Relaxed structures: LiC6

One point defect at a time was put into LiC6: Li vacancy; N interstitial; O interstitial. The perfect cell has 42 atoms. Its lattice was held, and the atoms relaxed.

A neutral Li vacancy in LiC6 (P6/mmm), 42-atom cell, relaxed in r2SCAN (VASP):
{"group": "P6/mmm", "cell": {"a": 7.465, "c": 7.31}, "sites": [["C", "12o", 0.1107, 0.2213, 0.2465], ["C", "12o", 0.1109, 0.5554, 0.249], ["C", "12o", 0.2218, 0.4436, 0.2488], ["Li", "1b", 0, 0, 0.5], ["Li", "2c", "1/3", "2/3", 0], ["Li", "2d", "1/3", "2/3", 0.5]]}

A neutral Li vacancy in LiC6 (P6/mmm), 42-atom cell, relaxed in PBEsol (VASP):
{"group": "P6/mmm", "cell": {"a": 7.471, "c": 7.295}, "sites": [["C", "12o", 0.1107, 0.2214, 0.2466], ["C", "12o", 0.111, 0.5555, 0.2488], ["C", "12o", 0.2217, 0.4435, 0.2488], ["Li", "1b", 0, 0, 0.5], ["Li", "2c", "1/3", "2/3", 0], ["Li", "2d", "1/3", "2/3", 0.5]]}

A neutral N interstitial in LiC6 (P6/mmm), 42-atom cell, relaxed in r2SCAN (VASP):
{"group": "P-62m", "cell": {"a": 7.465, "c": 7.31}, "sites": [["C", "12l", 0.1105, 0.5557, 0.262], ["C", "12l", 0.1116, 0.2234, 0.2824], ["C", "12l", 0.2216, 0.4437, 0.2666], ["Li", "3f", 0, 0.2514, 0], ["Li", "3g", 0, 0.3516, 0.5], ["N", "1a", 0, 0, 0]]}

A neutral N interstitial in LiC6 (P6/mmm), 42-atom cell, relaxed in PBEsol (VASP):
{"group": "P-62m", "cell": {"a": 7.471, "c": 7.295}, "sites": [["C", "12l", 0.1105, 0.5558, 0.2615], ["C", "12l", 0.1116, 0.2234, 0.2812], ["C", "12l", 0.2216, 0.4438, 0.2661], ["Li", "3f", 0, 0.2534, 0], ["Li", "3g", 0, 0.3539, 0.5], ["N", "1a", 0, 0, 0]]}

A neutral O interstitial in LiC6 (P6/mmm), 42-atom cell, relaxed in r2SCAN (VASP):
{"group": "P-62m", "cell": {"a": 7.465, "c": 7.31}, "sites": [["C", "12l", 0.1108, 0.5557, 0.263], ["C", "12l", 0.1115, 0.2233, 0.2872], ["C", "12l", 0.2217, 0.4437, 0.2674], ["Li", "3f", 0, 0.2331, 0], ["Li", "3g", 0, 0.3512, 0.5], ["O", "1a", 0, 0, 0]]}

A neutral O interstitial in LiC6 (P6/mmm), 42-atom cell, relaxed in PBEsol (VASP):
{"group": "P-62m", "cell": {"a": 7.471, "c": 7.295}, "sites": [["C", "12l", 0.1108, 0.5558, 0.2631], ["C", "12l", 0.1116, 0.2233, 0.2874], ["C", "12l", 0.2217, 0.4437, 0.2677], ["Li", "3f", 0, 0.234, 0], ["Li", "3g", 0, 0.3535, 0.5], ["O", "1a", 0, 0, 0]]}
